Relaxed structures: AlTaO4

Films of AlTaO4 with (010) faces were cut to different thicknesses. Each has the bulk's composition, and bare surfaces. Indices refer to the conventional cell of the ordered crystal (C2/c). The in-plane lattice was held at the bulk's, and all atoms relaxed.

AlTaO4 (C2/c), relaxed in PBEsol (GPAW):
{"group": "C2/c", "cell": {"a": 6.33, "b": 10.009, "c": 4.721, "beta": 130.75}, "sites": [["Al", "4e", 0, 0.408, 0.75], ["O", "8f", 0.1648, 0.2934, 0.6451], ["O", "8f", 0.2354, 0.0372, 0.7582], ["Ta", "4e", 0, 0.1327, 0.25]]}

The (010) surface of AlTaO4 (C2/c), 5.0 Å film, relaxed in PBEsol (GPAW):
12
Lattice="4.8311 -0.0264 0 -0.5513 4.6888 0 0 0 17.2449" pbc="T T F"
O 4.515 1.108 6.508
O 2.18 3.542 6.508
Al 1.208 -0.007 7.04
Ta 3.348 2.325 7.429
O 1.895 1.235 8.068
O -0.031 3.44 8.068
O 4.31 1.222 9.177
O 2.385 3.427 9.177
Ta 0.932 2.338 9.816
Al 3.623 -0.02 10.205
O 2.1 1.121 10.737
O -0.236 3.555 10.737

The (010) surface of AlTaO4 (C2/c), 10.0 Å film, relaxed in PBEsol (GPAW):
24
Lattice="4.8311 -0.0264 0 -0.5513 4.6888 0 0 0 22.2501" pbc="T T F"
O 4.53 1.111 6.472
O 2.165 3.538 6.472
Al 1.208 -0.007 7.016
Ta 3.348 2.325 7.402
O 1.893 1.224 8.074
O -0.029 3.451 8.074
O 4.3 1.256 9.085
O 2.395 3.393 9.085
Ta 0.932 2.338 9.799
Al 3.623 -0.02 10.179
O 2.206 1.044 10.71
O -0.342 3.632 10.71
O -0.066 1.288 11.54
O 1.93 3.388 11.54
Al 3.348 2.325 12.071
Ta 1.208 -0.007 12.451
O 2.671 1.049 13.165
O 4.025 3.6 13.165
O 0.247 1.107 14.176
O 1.617 3.569 14.176
Ta 3.623 -0.02 14.848
Al 0.932 2.338 15.234
O 2.441 1.193 15.778
O 4.255 3.456 15.778

The (010) surface of AlTaO4 (C2/c), 15.0 Å film, relaxed in PBEsol (GPAW):
36
Lattice="4.8311 -0.0264 0 -0.5513 4.6888 0 0 0 27.2552" pbc="T T F"
O 4.531 1.111 6.467
O 2.164 3.538 6.467
Al 1.208 -0.007 7.012
Ta 3.348 2.325 7.398
O 1.891 1.225 8.072
O -0.027 3.451 8.072
O 4.295 1.255 9.075
O 2.4 3.394 9.075
Ta 0.932 2.338 9.789
Al 3.623 -0.02 10.182
O 2.202 1.046 10.718
O -0.337 3.629 10.718
O -0.084 1.279 11.511
O 1.948 3.397 11.511
Al 3.348 2.325 12.05
Ta 1.208 -0.007 12.445
O 2.691 1.063 13.182
O 4.004 3.586 13.182
O 0.275 1.076 14.073
O 1.589 3.599 14.073
Ta 3.623 -0.02 14.81
Al 0.932 2.338 15.205
O 2.332 1.266 15.744
O 4.363 3.383 15.744
O 4.617 1.033 16.537
O 2.078 3.616 16.537
Al 1.208 -0.007 17.074
Ta 3.348 2.325 17.467
O 1.88 1.269 18.18
O -0.016 3.407 18.18
O 4.307 1.211 19.183
O 2.389 3.438 19.183
Ta 0.932 2.338 19.857
Al 3.623 -0.02 20.243
O 2.116 1.125 20.788
O -0.252 3.551 20.788
